Relaxed structures: HgGa2Se4

In HgGa2Se4, every Se atom was replaced by S or Te. Each began in the structure of HgGa2Se4, and the atoms and the lattice relaxed within its symmetry.

HgGa2Se4 (I-4), relaxed in r2SCAN (VASP):
{"group": "I-4", "cell": {"a": 5.811, "c": 10.848}, "sites": [["Ga", "2b", 0, 0, 0.5], ["Ga", "2d", 0, 0.5, 0.75], ["Hg", "2a", 0, 0, 0], ["Se", "8g", 0.2252, 0.2364, 0.3611]]}

HgGa2Se4 (I-4), relaxed in PBEsol (Quantum ESPRESSO):
{"group": "I-4", "cell": {"a": 5.714, "c": 10.807}, "sites": [["Ga", "2b", 0, 0, 0.5], ["Ga", "2d", 0, 0.5, 0.75], ["Hg", "2a", 0, 0, 0], ["Se", "8g", 0.2204, 0.245, 0.359]]}

HgGa2Se4 (I-4), relaxed in PBE+D3(BJ) (GPAW):
{"group": "I-4", "cell": {"a": 5.751, "c": 10.872}, "sites": [["Ga", "2b", 0, 0, 0.5], ["Ga", "2d", 0, 0.5, 0.75], ["Hg", "2a", 0, 0, 0], ["Se", "8g", 0.2183, 0.2462, 0.3581]]}

HgGa2Se4 (I-4), relaxed in r2SCAN+rVV10 (VASP):
{"group": "I-4", "cell": {"a": 5.76, "c": 10.802}, "sites": [["Ga", "2b", 0, 0, 0.5], ["Ga", "2d", 0, 0.5, 0.75], ["Hg", "2a", 0, 0, 0], ["Se", "8g", 0.2222, 0.2398, 0.3598]]}

HgGa2Se4 (I-4), relaxed in LDA (SIESTA):
{"group": "I-4", "cell": {"a": 5.692, "c": 10.736}, "sites": [["Ga", "2b", 0, 0, 0.5], ["Ga", "2d", 0, 0.5, 0.75], ["Hg", "2a", 0, 0, 0], ["Se", "8g", 0.2161, 0.2491, 0.3569]]}

HgGa2S4 (I-4), relaxed in r2SCAN (VASP):
{"group": "I-4", "cell": {"a": 5.586, "c": 10.261}, "sites": [["Ga", "2b", 0, 0, 0.5], ["Ga", "2d", 0, 0.5, 0.75], ["Hg", "2a", 0, 0, 0], ["S", "8g", 0.2271, 0.7701, 0.6369]]}

HgGa2S4 (I-4), relaxed in PBE+D3(BJ) (GPAW):
{"group": "I-4", "cell": {"a": 5.543, "c": 10.307}, "sites": [["Ga", "2b", 0, 0, 0.5], ["Ga", "2d", 0, 0.5, 0.75], ["Hg", "2a", 0, 0, 0], ["S", "8g", 0.2236, 0.2371, 0.3602]]}

HgGa2S4 (I-4), relaxed in r2SCAN+rVV10 (VASP):
{"group": "I-4", "cell": {"a": 5.542, "c": 10.202}, "sites": [["Ga", "2b", 0, 0, 0.5], ["Ga", "2d", 0, 0.5, 0.75], ["Hg", "2a", 0, 0, 0], ["S", "8g", 0.2269, 0.2305, 0.3617]]}

HgGa2S4 (I-4), relaxed in LDA (SIESTA):
{"group": "I-4", "cell": {"a": 5.437, "c": 10.15}, "sites": [["Ga", "2b", 0, 0, 0.5], ["Ga", "2d", 0, 0.5, 0.75], ["Hg", "2a", 0, 0, 0], ["S", "8g", 0.2199, 0.2415, 0.3584]]}

HgGa2Te4 (I-4), relaxed in r2SCAN (VASP):
{"group": "I-4", "cell": {"a": 6.208, "c": 11.882}, "sites": [["Ga", "2b", 0, 0, 0.5], ["Ga", "2d", 0, 0.5, 0.75], ["Hg", "2a", 0, 0, 0], ["Te", "8g", 0.2249, 0.2457, 0.3619]]}

HgGa2Te4 (I-4), relaxed in PBE+D3(BJ) (GPAW):
{"group": "I-4", "cell": {"a": 6.103, "c": 11.829}, "sites": [["Ga", "2b", 0, 0, 0.5], ["Ga", "2d", 0, 0.5, 0.75], ["Hg", "2a", 0, 0, 0], ["Te", "8g", 0.2169, 0.2554, 0.3588]]}

HgGa2Te4 (I-4), relaxed in r2SCAN+rVV10 (VASP):
{"group": "I-4", "cell": {"a": 6.15, "c": 11.831}, "sites": [["Ga", "2b", 0, 0, 0.5], ["Ga", "2d", 0, 0.5, 0.75], ["Hg", "2a", 0, 0, 0], ["Te", "8g", 0.222, 0.249, 0.3609]]}

HgGa2Te4 (I-4), relaxed in LDA (SIESTA):
{"group": "I-4", "cell": {"a": 6.051, "c": 11.727}, "sites": [["Ga", "2b", 0, 0, 0.5], ["Ga", "2d", 0, 0.5, 0.75], ["Hg", "2a", 0, 0, 0], ["Te", "8g", 0.2156, 0.2576, 0.3582]]}

HgGa2S4 (I-4), held on the lattice of HgGa2Se4, relaxed in r2SCAN (VASP):
{"group": "I-4", "cell": {"a": 5.811, "c": 10.848}, "sites": [["Ga", "2b", 0, 0, 0.5], ["Ga", "2d", 0, 0.5, 0.75], ["Hg", "2a", 0, 0, 0], ["S", "8g", 0.2102, 0.756, 0.6291]]}

HgGa2S4 (I-4), held on the lattice of HgGa2Se4, relaxed in PBEsol (Quantum ESPRESSO):
{"group": "I-4", "cell": {"a": 5.714, "c": 10.806}, "sites": [["Ga", "2b", 0, 0, 0.5], ["Ga", "2d", 0, 0.5, 0.75], ["Hg", "2a", 0, 0, 0], ["S", "8g", 0.2182, 0.7589, 0.6305]]}

HgGa2S4 (I-4), held on the lattice of HgGa2Se4, relaxed in PBE+D3(BJ) (GPAW):
{"group": "I-4", "cell": {"a": 5.751, "c": 10.872}, "sites": [["Ga", "2b", 0, 0, 0.5], ["Ga", "2d", 0, 0.5, 0.75], ["Hg", "2a", 0, 0, 0], ["S", "8g", 0.2208, 0.7625, 0.6323]]}

HgGa2S4 (I-4), held on the lattice of HgGa2Se4, relaxed in r2SCAN+rVV10 (VASP):
{"group": "I-4", "cell": {"a": 5.759, "c": 10.801}, "sites": [["Ga", "2b", 0, 0, 0.5], ["Ga", "2d", 0, 0.5, 0.75], ["Hg", "2a", 0, 0, 0], ["S", "8g", 0.2139, 0.7589, 0.6306]]}

HgGa2S4 (I-4), held on the lattice of HgGa2Se4, relaxed in LDA (SIESTA):
{"group": "I-4", "cell": {"a": 5.692, "c": 10.735}, "sites": [["Ga", "2b", 0, 0, 0.5], ["Ga", "2d", 0, 0.5, 0.75], ["Hg", "2a", 0, 0, 0], ["S", "8g", 0.2229, 0.763, 0.6328]]}
